Relaxed structures: In3GaP3As

One point defect at a time was put into In3GaP3As: P vacancy (next to 4 In); P-on-Ga antisite; As vacancy. The perfect cell has 32 atoms. Its lattice was held, and the atoms relaxed.

In3GaP3As (R3m), relaxed in PBEsol (VASP):
{"group": "R3m", "cell": {"a": 4.115, "c": 40.468}, "sites": [["As", "3a", 0, 0, 0.063], ["Ga", "3a", 0, 0, 0.5009], ["In", "3a", 0, 0, 0.2472], ["In", "3a", 0, 0, 0.7543], ["In", "3a", 0, 0, 0.9983], ["P", "3a", 0, 0, 0.31], ["P", "3a", 0, 0, 0.5591], ["P", "3a", 0, 0, 0.8173]]}

A neutral P vacancy (next to 4 In) in In3GaP3As (R3m), 32-atom cell, relaxed in PBEsol (VASP):
{"group": "R3m", "cell": {"a": 8.231, "c": 40.468}, "sites": [["As", "3a", 0, 0, 0.4372], ["As", "9b", 0.1679, 0.3358, 0.7719], ["Ga", "3a", 0, 0, 0.9988], ["Ga", "9b", 0.0039, 0.502, 0.9983], ["In", "3a", 0, 0, 0.2428], ["In", "3a", 0, 0, 0.502], ["In", "3a", 0, 0, 0.7464], ["In", "9b", 0.0008, 0.5004, 0.7459], ["In", "9b", 0.0034, 0.5017, 0.2537], ["In", "9b", 0.1728, 0.3456, 0.8374], ["P", "3a", 0, 0, 0.6818], ["P", "3a", 0, 0, 0.9408], ["P", "9b", 0.0001, 0.5001, 0.1907], ["P", "9b", 0.0003, 0.5001, 0.6828], ["P", "9b", 0.0108, 0.5054, 0.9394]]}

A neutral P-on-Ga antisite in In3GaP3As (R3m), 32-atom cell, spin-polarized, relaxed in PBEsol (VASP):
{"group": "R3m", "cell": {"a": 8.231, "c": 40.468}, "sites": [["As", "3a", 0, 0, 0.4371], ["As", "9b", 0.0003, 0.5002, 0.4364], ["Ga", "9b", 0.1667, 0.3334, 0.3322], ["In", "3a", 0, 0, 0.2518], ["In", "3a", 0, 0, 0.5027], ["In", "3a", 0, 0, 0.7448], ["In", "9b", 0.0007, 0.5004, 0.5013], ["In", "9b", 0.1667, 0.3333, 0.5873], ["In", "9b", 0.1667, 0.3334, 0.0782], ["P", "3a", 0, 0, 0.0013], ["P", "3a", 0, 0, 0.1892], ["P", "3a", 0, 0, 0.6819], ["P", "3a", 0, 0, 0.9457], ["P", "9b", 0.0021, 0.5011, 0.9407], ["P", "9b", 0.1681, 0.3361, 0.0148], ["P", "9b", 0.1683, 0.3366, 0.5241]]}

A neutral As vacancy in In3GaP3As (R3m), 32-atom cell, relaxed in PBEsol (VASP):
{"group": "R3m", "cell": {"a": 8.231, "c": 40.468}, "sites": [["As", "9b", 0.171, 0.3419, 0.7689], ["Ga", "3a", 0, 0, 0.0014], ["Ga", "9b", 0.167, 0.334, 0.3326], ["In", "3a", 0, 0, 0.2527], ["In", "3a", 0, 0, 0.5024], ["In", "3a", 0, 0, 0.7471], ["In", "9b", 0.1669, 0.3338, 0.5858], ["In", "9b", 0.168, 0.3359, 0.8335], ["In", "9b", 0.1873, 0.3746, 0.0808], ["P", "3a", 0, 0, 0.1899], ["P", "3a", 0, 0, 0.6834], ["P", "3a", 0, 0, 0.9417], ["P", "9b", 0.1669, 0.3338, 0.274], ["P", "9b", 0.168, 0.3359, 0.5222], ["P", "9b", 0.169, 0.338, 0.017]]}
